Relaxed structures: PrBi2O4I

In PrBi2O4I, every I atom was replaced by Cl or Br. Each began in the structure of PrBi2O4I, and the atoms and the lattice relaxed within its symmetry.

PrBi2O4Cl (P4/mmm), spin-polarized, relaxed in PBEsol:
{"group": "P4/mmm", "cell": {"a": 3.916, "c": 8.779}, "sites": [["Bi", "2h", 0.5, 0.5, 0.2873], ["Cl", "1b", 0, 0, 0.5], ["O", "4i", 0, 0.5, 0.162], ["Pr", "1a", 0, 0, 0]]}

PrBi2O4Br (P4/mmm), held on the lattice of PrBi2O4I, spin-polarized, relaxed in PBEsol:
{"group": "P4/mmm", "cell": {"a": 3.96, "c": 9.444}, "sites": [["Bi", "2h", 0.5, 0.5, 0.2682], ["Br", "1b", 0, 0, 0.5], ["O", "4i", 0, 0.5, 0.1521], ["Pr", "1a", 0, 0, 0]]}
